Relaxed structures from a DFT study of La on Si's site in Si (Fd-3m)

They can include metastable forms and reference structures, such as a clean host or a free molecule. Learned potentials proposed many of the starting structures, and made any amorphous part.

A periodic cell (LaSi127, charge -1), relaxed in r2SCAN:
128
Lattice="10.8887 -10.8887 0 10.8887 0 10.8887 0 -10.8887 10.8887" pbc="T T T"
Si 4.685 -3.332 2.024
Si 1.934 -0.572 1.961
Si 7.37 -6.015 2.068
Si 9.333 -7.95 2.924
Si 11.602 -12.901 3.374
Si 6.088 -7.463 3.422
Si 3.381 -4.742 3.401
Si 8.806 -10.221 3.462
Si 10.184 -6.138 4.746
Si 10.229 -11.579 4.755
Si 12.946 -8.874 4.752
Si 7.456 -8.825 4.787
Si 4.726 -6.106 4.769
Si 2.017 -3.391 4.758
Si 7.463 -3.372 4.764
Si 4.749 -0.663 4.752
Si 11.564 -15.643 6.126
Si 8.842 -12.92 6.121
Si 14.28 -12.921 6.116
Si 6.109 -10.2 6.134
Si 11.559 -10.198 6.124
Si 3.38 -7.478 6.136
Si 8.834 -7.477 6.149
Si 6.109 -4.752 6.126
Si 10.201 -3.434 7.437
Si 10.198 -14.288 7.485
Si 7.476 -11.563 7.48
Si 12.922 -11.562 7.48
Si 4.758 -8.845 7.472
Si 10.199 -8.84 7.491
Si 15.649 -8.841 7.483
Si 2.019 -6.113 7.494
Si 7.473 -6.114 7.494
Si 12.923 -6.124 7.471
Si 4.747 -3.389 7.484
Si 7.467 -0.667 7.484
Si 8.845 -15.665 8.849
Si 6.126 -12.936 8.839
Si 11.563 -12.926 8.845
Si 3.437 -10.227 8.805
Si 8.839 -10.207 8.847
Si 14.286 -10.203 8.844
Si 6.112 -7.483 8.847
Si 11.566 -7.481 8.845
Si 8.841 -4.755 8.846
Si 11.623 -18.411 8.869
Si 14.284 -15.647 8.851
Si 17.006 -12.926 8.85
Si 10.259 -0.84 10.076
Si 10.224 -17.026 10.206
Si 7.478 -14.293 10.202
Si 12.921 -14.286 10.207
Si 4.758 -11.582 10.198
Si 10.201 -11.568 10.204
Si 15.646 -11.562 10.206
Si 2.133 -8.909 10.171
Si 18.388 -8.869 10.204
Si 7.476 -8.845 10.204
Si 12.927 -8.842 10.203
Si 4.767 -6.112 10.209
Si 10.205 -6.118 10.202
Si 15.656 -6.126 10.199
Si 7.473 -3.404 10.21
Si 12.946 -3.412 10.191
Si 14.303 -18.383 11.518
Si 19.754 -12.94 11.515
Si 8.697 -18.229 11.569
Si 6.038 -15.573 11.563
Si 11.556 -15.646 11.574
Si 17.011 -15.649 11.562
Si 3.319 -12.856 11.573
Si 8.834 -12.926 11.566
Si 14.286 -12.925 11.569
Si 6.109 -10.207 11.562
Si 11.561 -10.202 11.567
Si 17.004 -10.197 11.573
Si 8.841 -7.482 11.562
Si 14.285 -7.477 11.565
Si 11.565 -4.752 11.559
La 10.763 -20.449 11.813
Si 12.938 -17.027 12.887
Si 10.188 -14.284 12.93
Si 15.655 -14.285 12.923
Si 7.471 -11.564 12.923
Si 12.924 -11.565 12.926
Si 18.402 -11.56 12.889
Si 4.743 -8.85 12.923
Si 10.2 -8.841 12.926
Si 15.641 -8.83 12.931
Si 7.482 -6.12 12.924
Si 12.922 -6.113 12.922
Si 10.215 -3.382 12.923
Si 14.263 -21.131 14.26
Si 11.613 -18.363 14.306
Si 17.009 -18.383 14.279
Si 14.29 -15.664 14.275
Si 8.821 -15.625 14.307
Si 19.745 -15.648 14.277
Si 6.099 -12.916 14.286
Si 11.563 -12.932 14.288
Si 17.038 -12.921 14.274
Si 8.841 -10.209 14.287
Si 14.288 -10.204 14.289
Si 11.568 -7.481 14.287
Si 15.652 -17.02 15.639
Si 12.924 -14.308 15.633
Si 18.385 -14.29 15.64
Si 10.204 -11.567 15.648
Si 15.667 -11.565 15.631
Si 7.481 -8.847 15.649
Si 10.207 -6.121 15.65
Si 12.924 -8.844 15.65
Si 16.999 -21.095 17.007
Si 14.284 -18.375 17.004
Si 19.746 -18.387 17.014
Si 11.555 -15.674 16.991
Si 17.016 -15.655 17
Si 8.836 -12.917 17.016
Si 14.301 -12.941 16.975
Si 11.569 -10.212 17.013
Si 12.95 -11.585 18.341
Si 18.381 -17.018 18.36
Si 15.654 -14.295 18.357
Si 10.219 -8.853 18.391
Si 11.604 -13.018 19.64
Si 19.766 -21.154 19.736
Si 17.03 -18.379 19.733
Si 14.299 -15.667 19.722

A periodic cell (LaSi127, charge -1), relaxed in r2SCAN:
128
Lattice="10.8887 -10.8887 0 10.8887 0 10.8887 0 -10.8887 10.8887" pbc="T T T"
Si 4.689 -3.337 2.023
Si 1.927 -0.571 1.966
Si 7.379 -6.022 2.076
Si 9.348 -7.968 2.907
Si 11.599 -12.9 3.371
Si 8.802 -10.227 3.446
Si 6.092 -7.47 3.42
Si 3.383 -4.739 3.399
Si 10.2 -6.129 4.747
Si 10.221 -11.578 4.757
Si 12.94 -8.865 4.754
Si 7.459 -8.837 4.779
Si 4.73 -6.109 4.772
Si 2.014 -3.389 4.76
Si 7.467 -3.376 4.766
Si 4.746 -0.658 4.752
Si 11.563 -15.644 6.125
Si 8.84 -12.92 6.121
Si 14.282 -12.922 6.111
Si 6.103 -10.202 6.13
Si 11.556 -10.196 6.121
Si 3.382 -7.478 6.135
Si 8.838 -7.477 6.124
Si 6.115 -4.757 6.124
Si 10.206 -3.436 7.438
Si 10.196 -14.288 7.486
Si 7.471 -11.564 7.481
Si 12.922 -11.563 7.478
Si 4.757 -8.851 7.474
Si 10.194 -8.836 7.488
Si 15.65 -8.842 7.482
Si 2.019 -6.113 7.493
Si 7.48 -6.123 7.488
Si 12.924 -6.118 7.474
Si 4.749 -3.393 7.481
Si 7.464 -0.668 7.485
Si 8.842 -15.659 8.849
Si 14.287 -15.649 8.848
Si 6.123 -12.931 8.843
Si 11.561 -12.924 8.843
Si 17.005 -12.93 8.847
Si 3.43 -10.221 8.809
Si 8.835 -10.203 8.841
Si 14.284 -10.202 8.842
Si 6.114 -7.485 8.836
Si 11.563 -7.477 8.839
Si 8.843 -4.758 8.837
Si 11.62 -18.404 8.87
Si 10.221 -0.885 10.071
Si 10.219 -17.021 10.211
Si 7.473 -14.292 10.209
Si 12.924 -14.285 10.206
Si 4.752 -11.577 10.205
Si 10.196 -11.565 10.203
Si 15.644 -11.564 10.206
Si 2.168 -8.858 10.179
Si 18.384 -8.865 10.209
Si 7.473 -8.844 10.204
Si 12.924 -8.838 10.203
Si 4.782 -6.106 10.205
Si 10.203 -6.117 10.203
Si 15.656 -6.123 10.205
Si 7.47 -3.414 10.205
Si 12.943 -3.407 10.2
Si 14.327 -18.359 11.535
Si 19.737 -12.959 11.526
Si 8.695 -18.222 11.57
Si 6.045 -15.579 11.567
Si 11.561 -15.643 11.574
Si 17.015 -15.65 11.56
Si 3.322 -12.857 11.579
Si 8.835 -12.925 11.564
Si 14.288 -12.928 11.571
Si 6.109 -10.205 11.561
Si 11.562 -10.203 11.563
Si 17.002 -10.2 11.573
Si 8.84 -7.481 11.559
Si 14.285 -7.477 11.564
Si 11.565 -4.753 11.56
La 10.759 -20.455 11.726
Si 12.947 -17.016 12.896
Si 10.192 -14.28 12.933
Si 15.658 -14.291 12.926
Si 7.47 -11.565 12.925
Si 12.924 -11.564 12.929
Si 18.391 -11.573 12.895
Si 4.748 -8.851 12.932
Si 10.2 -8.842 12.926
Si 15.64 -8.833 12.934
Si 7.481 -6.123 12.927
Si 12.923 -6.114 12.926
Si 10.214 -3.388 12.931
Si 14.257 -21.129 14.255
Si 17.012 -18.382 14.283
Si 11.612 -18.35 14.301
Si 14.292 -15.657 14.279
Si 19.742 -15.652 14.281
Si 8.831 -15.625 14.303
Si 6.096 -12.918 14.283
Si 11.566 -12.93 14.288
Si 17.03 -12.926 14.276
Si 8.839 -10.209 14.285
Si 14.289 -10.206 14.289
Si 11.566 -7.482 14.286
Si 15.652 -17.018 15.645
Si 12.928 -14.301 15.642
Si 18.381 -14.293 15.645
Si 10.203 -11.568 15.649
Si 15.664 -11.568 15.639
Si 7.485 -8.847 15.655
Si 12.925 -8.844 15.651
Si 10.206 -6.124 15.656
Si 17.001 -21.097 17.005
Si 14.283 -18.373 17.005
Si 19.75 -18.39 17.022
Si 11.562 -15.662 16.989
Si 17.014 -15.654 17.005
Si 8.837 -12.918 17.018
Si 14.303 -12.939 16.981
Si 11.57 -10.213 17.01
Si 12.948 -11.583 18.347
Si 18.381 -17.018 18.365
Si 15.653 -14.294 18.366
Si 10.223 -8.861 18.399
Si 11.604 -13.021 19.637
Si 19.76 -21.157 19.737
Si 17.024 -18.377 19.732
Si 14.296 -15.663 19.726

A periodic cell (LaSi53, charge -1), relaxed in r2SCAN:
54
Lattice="8.1665 -8.1665 0 8.1665 0 8.1665 0 -8.1665 8.1665" pbc="T T T"
Si 1.968 -0.703 1.928
Si 4.719 -3.508 2.056
Si 6.77 -5.447 2.717
Si 8.856 -10.21 3.358
Si 6.097 -7.551 3.436
Si 3.372 -4.85 3.465
Si 7.495 -8.892 4.723
Si 10.2 -6.202 4.73
Si 1.993 -3.432 4.735
Si 4.725 -0.707 4.726
Si 4.68 -6.243 4.848
Si 7.427 -3.435 4.801
Si 8.762 -12.91 6.067
Si 6.08 -10.22 6.097
Si 11.537 -10.248 6.103
Si 8.811 -7.518 6.117
Si 3.333 -7.62 6.191
Si 6.063 -4.826 6.152
Si 2.68 -5.493 6.794
Si 12.894 -6.196 7.427
Si 7.451 -11.561 7.457
Si 4.71 -8.946 7.524
Si 10.194 -8.869 7.46
Si 7.454 -6.16 7.489
Si 4.79 -3.367 7.482
Si 10.164 -3.436 7.469
Si 7.579 -0.562 7.517
Si 6.054 -12.935 8.76
Si 8.812 -10.209 8.84
Si 14.343 -10.147 8.791
Si 6.084 -7.538 8.839
Si 11.541 -7.51 8.85
Si 11.637 -12.865 8.864
Si 3.344 -10.291 8.892
Si 8.817 -4.797 8.851
La 8.887 -14.652 9.019
Si 10.193 -11.555 10.198
Si 7.427 -8.894 10.228
Si 12.942 -8.863 10.175
Si 4.73 -6.168 10.203
Si 10.174 -6.157 10.215
Si 7.466 -3.391 10.176
Si 11.514 -15.741 11.515
Si 14.273 -12.947 11.531
Si 8.875 -12.888 11.643
Si 6.063 -10.285 11.574
Si 11.563 -10.202 11.576
Si 8.81 -7.528 11.576
Si 12.903 -11.607 12.907
Si 10.142 -8.913 12.945
Si 7.422 -6.163 12.908
Si 14.269 -15.737 14.276
Si 11.528 -12.967 14.27
Si 8.759 -10.224 14.342

A periodic cell (LaSi53, charge +1), relaxed in r2SCAN:
54
Lattice="8.1665 -8.1665 0 8.1665 0 8.1665 0 -8.1665 8.1665" pbc="T T T"
La 7.793 -7.503 0.422
Si 1.925 -0.626 1.872
Si 4.763 -3.368 2.041
Si 7.377 -5.666 2.49
Si 8.92 -10.199 3.359
Si 6.194 -7.48 3.437
Si 3.431 -4.757 3.4
Si 4.598 -0.651 4.632
Si 4.801 -6.114 4.74
Si 2.027 -3.432 4.747
Si 7.575 -8.86 4.751
Si 10.248 -6.083 4.8
Si 7.393 -3.187 4.949
Si 6.207 -10.202 6.132
Si 11.559 -10.234 6.097
Si 8.886 -7.469 6.13
Si 8.933 -12.991 6.162
Si 3.483 -7.453 6.152
Si 6.119 -4.774 6.164
Si 7.019 -1.411 6.731
Si 7.575 -11.576 7.472
Si 4.827 -8.851 7.476
Si 10.244 -8.852 7.466
Si 2.055 -6.249 7.532
Si 13.028 -6.172 7.498
Si 7.519 -6.124 7.487
Si 4.678 -3.47 7.497
Si 10.354 -3.428 7.522
Si 14.285 -10.341 8.808
Si 11.61 -7.493 8.828
Si 8.902 -4.762 8.823
Si 11.516 -12.989 8.864
Si 6.162 -12.87 8.86
Si 8.887 -10.19 8.857
Si 3.44 -10.142 8.879
Si 6.148 -7.472 8.852
Si 13.034 -8.815 10.15
Si 10.268 -11.513 10.218
Si 7.515 -8.831 10.199
Si 4.762 -6.129 10.206
Si 10.261 -6.118 10.186
Si 7.547 -3.423 10.198
Si 11.428 -15.623 11.452
Si 8.902 -7.483 11.545
Si 14.333 -12.959 11.552
Si 11.704 -10.187 11.55
Si 6.093 -10.134 11.554
Si 8.955 -12.695 11.774
Si 13.035 -11.565 12.923
Si 10.362 -8.773 12.857
Si 7.551 -6.135 12.917
Si 14.222 -15.723 14.097
Si 11.695 -12.938 14.295
Si 9.159 -10.143 14.306

A periodic cell (LaSi53, charge +1), relaxed in r2SCAN:
54
Lattice="8.1665 -8.1665 0 8.1665 0 8.1665 0 -8.1665 8.1665" pbc="T T T"
Si 1.889 -0.52 1.908
Si 4.599 -3.262 2.015
Si 6.973 -5.375 2.783
Si 8.926 -10.169 3.367
Si 3.396 -4.743 3.417
Si 6.13 -7.487 3.496
Si 7.423 -3.526 4.603
Si 4.743 -0.686 4.706
Si 7.564 -8.856 4.763
Si 10.329 -6.178 4.766
Si 4.717 -6.135 4.795
Si 2.026 -3.403 4.769
Si 6.178 -10.212 6.131
Si 11.584 -10.208 6.102
Si 3.411 -7.523 6.138
Si 8.888 -7.464 6.118
Si 6.126 -4.786 6.129
Si 8.935 -12.985 6.172
Si 7.389 -1.067 7.098
Si 7.559 -11.577 7.486
Si 4.787 -8.867 7.473
Si 10.247 -8.836 7.461
Si 2.099 -6.225 7.527
Si 13.004 -6.155 7.508
Si 7.513 -6.126 7.476
Si 4.783 -3.378 7.461
Si 10.259 -3.439 7.45
Si 11.624 -12.967 8.799
Si 8.892 -10.186 8.839
Si 14.349 -10.248 8.836
Si 3.276 -10.085 8.816
Si 6.145 -7.491 8.829
Si 11.594 -7.477 8.846
Si 8.881 -4.766 8.826
La 7.82 -15.246 8.858
Si 6.022 -12.743 8.888
Si 10.336 -11.516 10.124
Si 7.51 -8.842 10.185
Si 13.014 -8.806 10.161
Si 4.803 -6.129 10.197
Si 10.235 -6.115 10.2
Si 7.56 -3.402 10.212
Si 11.57 -15.7 11.478
Si 9.108 -12.931 11.524
Si 6.103 -10.194 11.511
Si 14.358 -12.952 11.552
Si 11.684 -10.202 11.55
Si 8.882 -7.498 11.55
Si 13.024 -11.581 12.912
Si 10.271 -8.86 12.863
Si 7.555 -6.129 12.931
Si 8.952 -10.376 14.101
Si 14.308 -15.695 14.216
Si 11.67 -12.937 14.287

A periodic cell (LaSi53, charge +1), relaxed in r2SCAN:
54
Lattice="8.1665 -8.1665 0 8.1665 0 8.1665 0 -8.1665 8.1665" pbc="T T T"
La 0.884 -0.338 0.555
Si 7.592 -6.235 1.869
Si 4.867 -3.465 2.018
Si 2.629 -1.052 2.598
Si 6.151 -7.394 3.345
Si 3.424 -4.735 3.391
Si 8.827 -10.181 3.453
Si 7.489 -3.478 4.639
Si 7.47 -8.754 4.741
Si 4.749 -6.126 4.741
Si 10.195 -6.041 4.75
Si 4.802 -0.657 4.737
Si 2.062 -3.38 4.752
Si 8.854 -12.859 6.116
Si 11.581 -10.162 6.108
Si 6.12 -10.134 6.113
Si 3.344 -7.383 6.146
Si 8.866 -7.436 6.104
Si 6.115 -4.745 6.077
Si 6.97 -0.983 6.933
Si 7.487 -6.076 7.439
Si 4.755 -3.402 7.446
Si 7.482 -11.507 7.452
Si 4.753 -8.754 7.459
Si 10.217 -8.8 7.458
Si 1.929 -6.067 7.494
Si 12.911 -6.024 7.471
Si 10.177 -3.325 7.475
Si 6.221 -12.953 8.823
Si 11.527 -12.905 8.791
Si 3.532 -10.249 8.844
Si 8.857 -10.165 8.818
Si 14.212 -10.176 8.827
Si 6.144 -7.432 8.824
Si 11.571 -7.427 8.809
Si 8.85 -4.726 8.817
Si 4.808 -6.018 10.132
Si 7.517 -3.32 10.146
Si 10.208 -11.535 10.171
Si 7.5 -8.802 10.17
Si 12.92 -8.765 10.194
Si 10.223 -6.068 10.177
Si 8.838 -12.978 11.442
Si 14.294 -12.816 11.539
Si 6.161 -10.188 11.528
Si 11.54 -10.146 11.534
Si 8.849 -7.428 11.526
Si 11.666 -15.463 11.595
Si 7.532 -6.005 12.844
Si 12.922 -11.465 12.898
Si 10.201 -8.768 12.907
Si 8.799 -10.239 14.133
Si 14.257 -15.441 14.187
Si 11.567 -12.827 14.264

A periodic cell (LaSi127, atomic moments summing to 0.4 μB), relaxed in r2SCAN:
128
Lattice="10.8887 -10.8887 0 10.8887 0 10.8887 0 -10.8887 10.8887" pbc="T T T"
La 11.367 -10.025 1.658
Si 7.535 -6.176 2.041
Si 4.814 -3.452 2.035
Si 2.433 -1.069 2.26
Si 9.465 -8.1 2.686
Si 11.581 -12.987 3.429
Si 6.122 -7.49 3.413
Si 3.4 -4.761 3.405
Si 8.739 -10.209 3.491
Si 10.232 -11.552 4.754
Si 12.916 -8.874 4.751
Si 7.417 -8.839 4.847
Si 4.763 -6.121 4.761
Si 10.201 -6.059 4.842
Si 2.042 -3.43 4.804
Si 7.485 -3.401 4.76
Si 4.795 -0.679 4.803
Si 11.57 -15.675 6.146
Si 8.851 -12.93 6.102
Si 14.293 -12.929 6.136
Si 11.569 -10.207 6.144
Si 3.406 -7.491 6.126
Si 6.126 -4.763 6.129
Si 6.08 -10.218 6.186
Si 8.84 -7.478 6.155
Si 10.213 -14.284 7.474
Si 7.498 -11.575 7.481
Si 12.934 -11.57 7.494
Si 4.73 -8.851 7.525
Si 10.206 -8.844 7.5
Si 15.648 -8.85 7.474
Si 2.047 -6.139 7.489
Si 7.48 -6.117 7.508
Si 12.937 -6.138 7.478
Si 4.766 -3.404 7.493
Si 10.214 -3.369 7.522
Si 7.501 -0.686 7.487
Si 11.605 -18.401 8.843
Si 8.85 -15.649 8.831
Si 6.145 -12.944 8.838
Si 11.569 -12.932 8.85
Si 14.292 -15.659 8.851
Si 17.021 -12.931 8.851
Si 3.364 -10.196 8.879
Si 8.847 -10.213 8.854
Si 14.296 -10.206 8.85
Si 6.113 -7.485 8.862
Si 11.575 -7.485 8.854
Si 8.847 -4.75 8.863
Si 10.251 -16.999 10.156
Si 7.493 -14.305 10.209
Si 12.933 -14.294 10.205
Si 4.789 -11.557 10.172
Si 10.211 -11.572 10.21
Si 15.656 -11.571 10.206
Si 1.956 -8.915 10.237
Si 18.363 -8.89 10.155
Si 7.485 -8.847 10.208
Si 12.934 -8.849 10.209
Si 4.758 -6.123 10.225
Si 10.21 -6.121 10.209
Si 15.667 -6.132 10.208
Si 7.486 -3.395 10.226
Si 12.922 -3.428 10.171
Si 10.278 -0.598 10.23
Si 8.841 -18.368 11.433
Si 14.258 -18.406 11.512
Si 3.518 -13.044 11.469
Si 19.769 -12.895 11.512
Si 6.162 -15.691 11.575
Si 11.566 -15.651 11.568
Si 17.013 -15.651 11.569
Si 8.848 -12.936 11.57
Si 14.293 -12.931 11.568
Si 6.128 -10.215 11.569
Si 11.573 -10.211 11.573
Si 17.012 -10.204 11.568
Si 8.849 -7.486 11.568
Si 14.297 -7.487 11.569
Si 11.577 -4.765 11.569
Si 12.939 -17.02 12.901
Si 10.209 -14.293 12.933
Si 15.654 -14.29 12.929
Si 7.489 -11.573 12.928
Si 12.935 -11.573 12.93
Si 18.383 -11.574 12.901
Si 4.755 -8.838 12.898
Si 10.21 -8.847 12.927
Si 15.654 -8.847 12.932
Si 7.487 -6.124 12.925
Si 12.935 -6.127 12.928
Si 10.202 -3.391 12.899
Si 14.352 -21.108 14.315
Si 17.012 -18.384 14.281
Si 8.851 -15.653 14.299
Si 14.285 -15.655 14.291
Si 19.747 -15.649 14.281
Si 6.124 -12.928 14.293
Si 11.571 -12.932 14.295
Si 17.019 -12.921 14.291
Si 8.85 -10.211 14.29
Si 14.294 -10.21 14.294
Si 11.574 -7.488 14.291
Si 11.576 -18.272 14.376
Si 15.656 -17.016 15.635
Si 18.379 -14.293 15.636
Si 7.487 -8.85 15.646
Si 10.212 -6.124 15.647
Si 12.93 -14.292 15.657
Si 10.213 -11.568 15.652
Si 15.653 -11.569 15.658
Si 12.931 -8.851 15.652
Si 17.038 -21.097 17.035
Si 14.292 -18.38 16.989
Si 19.742 -18.38 17.006
Si 17.017 -15.655 17.004
Si 8.853 -12.933 17.013
Si 14.292 -12.93 17.018
Si 11.572 -10.211 17.019
Si 11.578 -15.611 17.072
Si 18.38 -17.017 18.361
Si 15.658 -14.297 18.367
Si 12.934 -11.57 18.382
Si 10.21 -8.847 18.374
Si 19.761 -21.132 19.729
Si 17.012 -18.376 19.72
Si 14.306 -15.675 19.725
Si 11.561 -12.894 19.765

A periodic cell (LaSi53, atomic moments summing to 0.4 μB), relaxed in r2SCAN:
54
Lattice="8.1665 -8.1665 0 8.1665 0 8.1665 0 -8.1665 8.1665" pbc="T T T"
Si 7.651 -6.285 1.915
Si 4.907 -3.576 2.028
Si 2.874 -1.432 2.877
Si 6.158 -7.428 3.364
Si 3.422 -4.788 3.424
Si 8.815 -10.236 3.477
Si 4.651 -0.731 4.641
Si 10.145 -6.062 4.745
Si 7.495 -3.42 4.738
Si 7.462 -8.8 4.758
Si 4.767 -6.159 4.774
Si 2.036 -3.442 4.791
Si 8.806 -12.922 6.12
Si 6.101 -10.187 6.122
Si 11.551 -10.214 6.147
Si 8.848 -7.47 6.122
Si 6.114 -4.753 6.113
Si 3.345 -7.418 6.166
Si 7.228 -0.663 7.232
Si 12.896 -6.095 7.447
Si 7.456 -11.564 7.472
Si 4.743 -8.811 7.487
Si 10.196 -8.838 7.486
Si 1.939 -6.064 7.499
Si 7.476 -6.11 7.469
Si 4.772 -3.394 7.485
Si 10.17 -3.37 7.486
Si 6.242 -13.075 8.826
Si 11.53 -12.897 8.793
Si 8.828 -10.207 8.837
Si 14.265 -10.152 8.807
Si 6.124 -7.471 8.849
Si 11.559 -7.463 8.832
Si 8.841 -4.759 8.848
Si 3.575 -10.369 8.865
La 1.243 -8.442 8.984
Si 4.753 -6.065 10.14
Si 10.192 -11.558 10.2
Si 7.474 -8.849 10.201
Si 12.931 -8.801 10.202
Si 10.207 -6.114 10.209
Si 7.488 -3.35 10.159
Si 11.507 -15.516 11.509
Si 8.79 -12.944 11.503
Si 14.267 -12.87 11.538
Si 11.538 -10.159 11.546
Si 6.13 -10.244 11.552
Si 8.822 -7.467 11.563
Si 12.898 -11.516 12.901
Si 10.193 -8.805 12.936
Si 7.447 -6.085 12.88
Si 14.127 -15.598 14.131
Si 11.543 -12.88 14.272
Si 8.79 -10.176 14.261

A periodic cell (LaSi53, atomic moments summing to 0.4 μB), relaxed in r2SCAN:
54
Lattice="8.1665 -8.1665 0 8.1665 0 8.1665 0 -8.1665 8.1665" pbc="T T T"
Si 7.673 -6.277 1.879
Si 4.937 -3.559 2.001
Si 2.87 -1.446 2.856
Si 6.167 -7.409 3.328
Si 8.797 -10.202 3.421
Si 3.439 -4.768 3.384
Si 4.693 -0.694 4.644
Si 7.46 -8.779 4.726
Si 4.781 -6.136 4.738
Si 10.154 -6.056 4.719
Si 2.061 -3.388 4.725
Si 7.505 -3.399 4.72
Si 8.809 -12.861 6.054
Si 6.099 -10.167 6.09
Si 11.565 -10.185 6.117
Si 8.85 -7.457 6.094
Si 3.354 -7.392 6.127
Si 6.122 -4.735 6.087
Si 7.268 -0.619 7.264
Si 7.462 -11.535 7.44
Si 7.481 -6.094 7.442
Si 12.908 -6.073 7.424
Si 1.951 -5.995 7.421
Si 4.743 -8.793 7.462
Si 10.206 -8.817 7.458
Si 4.774 -3.379 7.456
Si 10.177 -3.354 7.459
Si 6.265 -13.059 8.794
Si 11.533 -12.878 8.769
Si 3.593 -10.37 8.839
Si 8.836 -10.186 8.808
Si 14.267 -10.139 8.778
Si 6.128 -7.455 8.822
Si 11.571 -7.445 8.806
Si 8.846 -4.742 8.821
La 1.357 -8.369 8.927
Si 4.749 -6.06 10.117
Si 7.481 -3.34 10.126
Si 10.192 -11.541 10.175
Si 7.483 -8.828 10.173
Si 12.936 -8.788 10.177
Si 10.216 -6.095 10.178
Si 11.532 -15.528 11.507
Si 8.798 -12.931 11.481
Si 14.265 -12.858 11.51
Si 6.144 -10.22 11.532
Si 11.539 -10.141 11.52
Si 8.831 -7.447 11.534
Si 7.456 -6.064 12.848
Si 12.898 -11.5 12.872
Si 10.194 -8.788 12.911
Si 14.166 -15.576 14.133
Si 11.549 -12.867 14.244
Si 8.793 -10.15 14.251

A periodic cell (LaSi53, charge -1, atomic moments summing to 0.7 μB), relaxed in r2SCAN:
54
Lattice="8.1665 -8.1665 0 8.1665 0 8.1665 0 -8.1665 8.1665" pbc="T T T"
La 7.828 -7.031 0.953
Si 1.926 -0.51 1.893
Si 4.657 -3.263 1.994
Si 6.724 -5.247 2.816
Si 8.92 -10.141 3.341
Si 3.413 -4.715 3.408
Si 6.099 -7.479 3.513
Si 7.433 -3.498 4.617
Si 7.531 -8.844 4.739
Si 10.268 -6.161 4.716
Si 2.021 -3.37 4.741
Si 4.763 -0.631 4.721
Si 4.709 -6.118 4.815
Si 8.922 -12.948 6.14
Si 6.161 -10.182 6.1
Si 11.594 -10.188 6.087
Si 8.872 -7.462 6.105
Si 6.116 -4.75 6.134
Si 3.368 -7.483 6.15
Si 7.481 -0.913 7.192
Si 7.538 -11.539 7.432
Si 10.251 -3.408 7.427
Si 4.768 -8.842 7.452
Si 10.243 -8.823 7.451
Si 2.005 -6.215 7.534
Si 7.502 -6.11 7.466
Si 12.989 -6.124 7.461
Si 4.773 -3.367 7.475
Si 11.581 -12.953 8.763
Si 6.027 -12.723 8.785
Si 8.873 -10.178 8.818
Si 14.347 -10.201 8.796
Si 3.3 -10.093 8.813
Si 6.13 -7.475 8.818
Si 11.6 -7.456 8.829
Si 8.88 -4.744 8.812
Si 10.269 -11.551 10.123
Si 7.496 -8.828 10.177
Si 12.993 -8.803 10.169
Si 4.773 -6.105 10.174
Si 10.241 -6.091 10.191
Si 7.542 -3.368 10.183
Si 11.568 -15.681 11.488
Si 8.976 -12.972 11.479
Si 14.34 -12.922 11.519
Si 6.1 -10.171 11.536
Si 11.626 -10.193 11.519
Si 8.875 -7.474 11.541
Si 12.989 -11.559 12.885
Si 10.25 -8.849 12.873
Si 7.534 -6.093 12.907
Si 8.899 -10.346 14.113
Si 14.337 -15.663 14.236
Si 11.625 -12.933 14.249

A periodic cell (LaSi53, atomic moments summing to 0.4 μB), relaxed in r2SCAN:
54
Lattice="8.1665 -8.1665 0 8.1665 0 8.1665 0 -8.1665 8.1665" pbc="T T T"
La 7.807 -7.46 0.722
Si 1.984 -0.601 1.91
Si 4.755 -3.33 2.047
Si 7.015 -5.485 2.645
Si 8.921 -10.171 3.359
Si 3.433 -4.736 3.414
Si 6.097 -7.491 3.484
Si 7.558 -8.842 4.744
Si 2.037 -3.395 4.748
Si 4.737 -0.673 4.693
Si 10.292 -6.156 4.759
Si 4.749 -6.107 4.808
Si 7.552 -3.386 4.785
Si 8.926 -12.958 6.145
Si 6.174 -10.19 6.121
Si 11.589 -10.205 6.101
Si 8.881 -7.462 6.126
Si 6.164 -4.749 6.137
Si 3.408 -7.455 6.171
Si 7.018 -1.258 6.868
Si 7.557 -11.559 7.457
Si 10.232 -8.85 7.46
Si 4.794 -8.834 7.471
Si 1.975 -6.237 7.533
Si 7.512 -6.116 7.485
Si 12.972 -6.141 7.486
Si 4.731 -3.437 7.469
Si 10.3 -3.404 7.503
Si 11.541 -12.99 8.796
Si 6.094 -12.835 8.827
Si 14.258 -10.299 8.843
Si 6.151 -7.481 8.849
Si 11.575 -7.477 8.839
Si 8.889 -4.753 8.833
Si 8.874 -10.188 8.855
Si 3.412 -10.139 8.866
Si 10.272 -11.553 10.159
Si 7.507 -8.837 10.212
Si 12.963 -8.826 10.178
Si 4.768 -6.122 10.183
Si 10.242 -6.101 10.212
Si 7.536 -3.393 10.201
Si 11.546 -15.679 11.492
Si 14.321 -12.937 11.543
Si 9.009 -12.884 11.619
Si 6.171 -10.204 11.596
Si 11.625 -10.206 11.566
Si 8.882 -7.479 11.565
Si 12.997 -11.561 12.916
Si 10.283 -8.81 12.902
Si 7.533 -6.1 12.915
Si 14.255 -15.644 14.189
Si 11.641 -12.921 14.286
Si 9.004 -10.225 14.269
